Relaxed structures: Pb3S2Te

In Pb3S2Te, every Pb atom was replaced by Ge, Cd or Sn. Each began in the structure of Pb3S2Te, and the atoms and the lattice relaxed within its symmetry.

Pb3S2Te (P-3m1), relaxed in PBE (our DFT code):
{"group": "P-3m1", "cell": {"a": 4.376, "c": 10.735}, "sites": [["Pb", "1a", 0, 0, 0], ["Pb", "2d", "1/3", "2/3", 0.6893], ["S", "2d", "1/3", "2/3", 0.1564], ["Te", "1b", 0, 0, 0.5]]}

Pb3S2Te (P-3m1), relaxed in LDA (CP2K):
{"group": "P-3m1", "cell": {"a": 4.239, "c": 10.349}, "sites": [["Pb", "1a", 0, 0, 0], ["Pb", "2d", "1/3", "2/3", 0.6901], ["S", "2d", "1/3", "2/3", 0.1559], ["Te", "1b", 0, 0, 0.5]]}

Ge3S2Te (P-3m1), unstable to distortion according to a learned potential, relaxed in LDA (CP2K):
{"group": "P-3m1", "cell": {"a": 3.895, "c": 9.452}, "sites": [["Ge", "1a", 0, 0, 0], ["Ge", "2d", "1/3", "2/3", 0.6917], ["S", "2d", "1/3", "2/3", 0.1545], ["Te", "1b", 0, 0, 0.5]]}

Cd3S2Te (P-3m1), relaxed in PBE (our DFT code):
{"group": "P-3m1", "cell": {"a": 4.007, "c": 10.045}, "sites": [["Cd", "1a", 0, 0, 0], ["Cd", "2d", "1/3", "2/3", 0.6936], ["S", "2d", "1/3", "2/3", 0.155], ["Te", "1b", 0, 0, 0.5]]}

Cd3S2Te (P-3m1), relaxed in r2SCAN (our DFT code):
{"group": "P-3m1", "cell": {"a": 3.989, "c": 9.91}, "sites": [["Cd", "1a", 0, 0, 0], ["Cd", "2d", "1/3", "2/3", 0.6923], ["S", "2d", "1/3", "2/3", 0.1549], ["Te", "1b", 0, 0, 0.5]]}

Cd3S2Te (P-3m1), relaxed in LDA (CP2K):
{"group": "P-3m1", "cell": {"a": 3.921, "c": 9.816}, "sites": [["Cd", "1a", 0, 0, 0], ["Cd", "2d", "1/3", "2/3", 0.6934], ["S", "2d", "1/3", "2/3", 0.1553], ["Te", "1b", 0, 0, 0.5]]}

Sn3S2Te (P-3m1), unstable to distortion according to a learned potential, relaxed in PBE (our DFT code):
{"group": "P-3m1", "cell": {"a": 4.27, "c": 10.414}, "sites": [["S", "2d", "1/3", "2/3", 0.1557], ["Sn", "1a", 0, 0, 0], ["Sn", "2d", "1/3", "2/3", 0.6903], ["Te", "1b", 0, 0, 0.5]]}

Sn3S2Te (P-3m1), unstable to distortion according to a learned potential, relaxed in LDA (CP2K):
{"group": "P-3m1", "cell": {"a": 4.168, "c": 10.115}, "sites": [["S", "2d", "1/3", "2/3", 0.1551], ["Sn", "1a", 0, 0, 0], ["Sn", "2d", "1/3", "2/3", 0.691], ["Te", "1b", 0, 0, 0.5]]}

Sn3S2Te (P-3m1), held on the lattice of Pb3S2Te, relaxed in PBE (our DFT code):
{"group": "P-3m1", "cell": {"a": 4.375, "c": 10.734}, "sites": [["S", "2d", "1/3", "2/3", 0.1565], ["Sn", "1a", 0, 0, 0], ["Sn", "2d", "1/3", "2/3", 0.6893], ["Te", "1b", 0, 0, 0.5]]}

Sn3S2Te (P-3m1), held on the lattice of Pb3S2Te, relaxed in LDA (CP2K):
{"group": "P-3m1", "cell": {"a": 4.239, "c": 10.347}, "sites": [["S", "2d", "1/3", "2/3", 0.1557], ["Sn", "1a", 0, 0, 0], ["Sn", "2d", "1/3", "2/3", 0.6903], ["Te", "1b", 0, 0, 0.5]]}
